Computed properties of AsSeI (P3m1)

This crystal was modelled from AsSeCl (P3m1) by replacing Cl by I.

How was it computed?
rev-vdW-DF2: plane-wave DFT (VASP), gave the structure
HSE06+D3(BJ): hybrid DFT (VASP), at the rev-vdW-DF2 geometry

Computing times, on virtual CPUs of a shared AMD EPYC server
Method | k-points | One run
rev-vdW-DF2 (VASP) | 9×9×5 | 29 s on 1 CPU
r2SCAN+D3(BJ) (VASP) | 9×9×5 | 42 s on 1 CPU
r2SCAN0 (VASP) | 5×5×3 | 71 s on 2 CPUs
HSE06+D3(BJ) (VASP) | 5×5×3 | 2.2 min on 2 CPUs
RPA@r2SCAN (VASP) | n/a | 21 min on 8 CPUs
One run is the wall time to compute the 3-atom cell from scratch, at fixed geometry with those k-points, plus any analysis of its bands, orbitals and charges, which differs between methods. Semilocal runs correct the energies, forces and stresses of HSE06+D3(BJ) (VASP) for a coarse k-mesh, and a single run's time leaves them out. The RPA's time for a cell covers about twenty starts of its program, on the primitive cell and several k-meshes, which count as one run.

Spin-orbit coupling is left out of the properties listed below, though the crystal holds I. The formation energy's elemental references include the I2 molecule. For the thermal conductivity, force constants were fitted to randomly displaced supercells, with k-meshes of their own, for the phonons' Boltzmann equation with three-phonon, four-phonon and isotope scattering. The crystal is perfect, ordered and at its 0 K volume, and conduction and scattering by electrons are left out. With PBEsol, half of about 90 measured crystals came within a fifth and nine in ten within a factor of 1.7, not counting the softest and most anharmonic, for which no value is given. Heat that tunnels between modes is added, by Wigner's formula. In four layered crystals, rev-vdW-DF2 came within 35% along the layers and up to twice too high across them. A learned potential lacks long-range dipole forces, and is typically 10 to 25% from DFT. The HSE06+D3(BJ) k-mesh is coarse, which can put its gap about 0.05 eV off.

What does the calculation predict?
Method | Band gap (eV) | Formation energy (eV/atom) | Volume per atom (Å³) | Mean lattice thermal conductivity at 300 K (W/(m K))
rev-vdW-DF2 | 1.19 | −0.317 | 28.60 | 2.75
HSE06+D3(BJ) | 1.67 | n/a | n/a | n/a

In rev-vdW-DF2 the gap is nearly direct; the valence edge is mainly Se p and I p; the conduction edge is mainly As p. r2SCAN0 typically makes a semiconductor's gap 0.7 eV too wide. The hybrid r2SCAN0 in the program VASP disagrees on the band gap, giving 2.38 eV.

What is known of its stability?
At 0 K, rev-vdW-DF2 finds no imaginary vibration at the zone centre. The RPA's numerical error is about 5 meV per atom in a crystal with a clear gap and 15 in one without, or at times three times that, so it doesn't resolve smaller differences. In RPA@r2SCAN (VASP), at the rev-vdW-DF2 geometry and so with some strain energy, this crystal's formation energy from the elements is −0.193 eV/atom.

Where are the atoms?
data_AsSeI
_symmetry_space_group_name_H-M 'P3m1'
_symmetry_Int_Tables_number 156
_cell_length_a 3.906
_cell_length_b 3.906
_cell_length_c 6.493
_cell_angle_alpha 90
_cell_angle_beta 90
_cell_angle_gamma 120
loop_
_atom_site_label
_atom_site_fract_x
_atom_site_fract_y
_atom_site_fract_z
I1 0.6667 0.3333 0.7143
As1 0 0 0.0217
Se1 0.3333 0.6667 0.2357